Relaxed structures: Ti6CN5

One point defect at a time was put into Ti6CN5: C-on-N antisite (site 3 of 3); Ti vacancy (site 3 of 4). The perfect cell has 24 atoms. Its lattice was held, and the atoms relaxed.

A neutral C-on-N antisite (site 3 of 3) in Ti6CN5 (P2/m), 24-atom cell, relaxed in PBEsol (Quantum ESPRESSO):
{"group": "C2/m", "cell": {"a": 10.343, "b": 5.963, "c": 8.948, "beta": 125.26}, "sites": [["C", "2d", 0, 0.5, 0.5], ["C", "4f", 0.25, 0.25, 0.5], ["N", "2c", 0, 0, 0.5], ["N", "4i", 0.1655, 0.5, 0.1635], ["N", "4i", 0.166, 0, 0.1653], ["N", "8j", 0.0849, 0.2494, 0.8361], ["Ti", "4g", 0, 0.2489, 0], ["Ti", "4i", 0.0832, 0.5, 0.3331], ["Ti", "4i", 0.0844, 0, 0.3342], ["Ti", "4i", 0.2498, 0, 0.0003], ["Ti", "8j", 0.1666, 0.251, 0.6658]]}

A neutral Ti vacancy (site 3 of 4) in Ti6CN5 (P2/m), 24-atom cell, relaxed in PBEsol (Quantum ESPRESSO):
23
Lattice="0 -5.9629 0 5.1715 -2.9814 0.0021 0.003 2.9814 7.307" pbc="T T T"
Ti 2.572 -4.505 0.076
Ti 2.572 -1.458 0.076
Ti 0.037 0 0.051
N 0.831 -4.428 1.145
N 0.831 -1.535 1.145
N 3.516 -5.963 1.164
N 3.454 -2.981 1.227
Ti 4.307 -4.466 2.451
Ti 1.733 -2.981 2.45
Ti 4.307 -1.497 2.451
N 0.005 -2.981 3.648
C 2.599 -4.453 3.671
N 5.113 -2.981 3.7
C 2.599 -1.51 3.671
Ti 0.885 -4.499 4.803
Ti 0.885 -1.464 4.803
Ti 3.422 0 4.835
Ti 3.433 -2.981 4.908
N 4.31 -4.482 6.112
N 1.715 -2.981 6.111
N 4.31 -1.481 6.112
N 1.736 0 6.091
Ti 0.02 0 7.262
